Relaxed structures: HgTl

The outermost plane of Hg on both faces of a (110) film of HgTl was replaced by Li, Mg or Zn. The film has 8 atoms in its cell. They relaxed, at the in-plane lattice that an earlier step gave it.

A (110) film of HgTl, about 11 Å thick, relaxed in PBEsol (our DFT code):
8
Lattice="3.7478 0 0 0 5.3002 0 0 0 20.9502" pbc="T T F"
Hg 0 2.65 6.469
Tl 1.874 0 6.579
Hg 0 0 9.181
Tl 1.874 2.65 9.206
Tl 1.874 0 11.745
Hg 0 2.65 11.77
Tl 1.874 2.65 14.372
Hg 0 0 14.481

A (110) film of HgTl, about 11 Å thick, relaxed in r2SCAN (GPAW):
8
Lattice="3.7478 0 0 0 5.3002 0 0 0 20.9502" pbc="T T F"
Hg 0 2.65 6.216
Tl 1.874 0 6.392
Hg 0 0 9.054
Tl 1.874 2.65 9.183
Tl 1.874 0 11.767
Hg 0 2.65 11.896
Tl 1.874 2.65 14.558
Hg 0 0 14.734

A (110) film of HgTl, about 11 Å thick, with Li for the outermost Hg, relaxed in PBEsol (our DFT code):
8
Lattice="3.7478 0 0 0 5.3002 0 0 0 21.0124" pbc="T T F"
Tl 1.874 0 6.785
Li 0 2.65 7.103
Hg 0 0 9.221
Tl 1.874 2.65 9.322
Tl 1.874 0 11.69
Hg 0 2.65 11.792
Li 0 0 13.909
Tl 1.874 2.65 14.227

A (110) film of HgTl, about 11 Å thick, with Li for the outermost Hg, relaxed in r2SCAN (GPAW):
8
Lattice="3.7478 0 0 0 5.3002 0 0 0 21.0124" pbc="T T F"
Tl 1.874 0 6.692
Li 0 2.65 7.011
Hg 0 0 9.172
Tl 1.874 2.65 9.3
Tl 1.874 0 11.712
Hg 0 2.65 11.841
Li 0 0 14.001
Tl 1.874 2.65 14.321

A (110) film of HgTl, about 11 Å thick, with Mg for the outermost Hg, relaxed in PBEsol (our DFT code):
8
Lattice="3.7478 0 0 0 5.3002 0 0 0 21.0124" pbc="T T F"
Tl 1.874 0 6.487
Mg 0 2.65 6.868
Hg 0 0 9.043
Tl 1.874 2.65 9.374
Tl 1.874 0 11.638
Hg 0 2.65 11.969
Mg 0 0 14.145
Tl 1.874 2.65 14.525

A (110) film of HgTl, about 11 Å thick, with Mg for the outermost Hg, relaxed in r2SCAN (GPAW):
8
Lattice="3.7478 0 0 0 5.3002 0 0 0 21.0124" pbc="T T F"
Tl 1.874 0 6.311
Mg 0 2.65 6.832
Hg 0 0 8.94
Tl 1.874 2.65 9.367
Tl 1.874 0 11.645
Hg 0 2.65 12.073
Mg 0 0 14.18
Tl 1.874 2.65 14.701

A (110) film of HgTl, about 11 Å thick, with Zn for the outermost Hg, relaxed in PBEsol (our DFT code):
8
Lattice="3.7478 0 0 0 5.3002 0 0 0 21.0124" pbc="T T F"
Tl 1.874 0 6.626
Zn 0 2.65 6.892
Hg 0 0 9.244
Tl 1.874 2.65 9.208
Tl 1.874 0 11.804
Hg 0 2.65 11.768
Zn 0 0 14.121
Tl 1.874 2.65 14.386
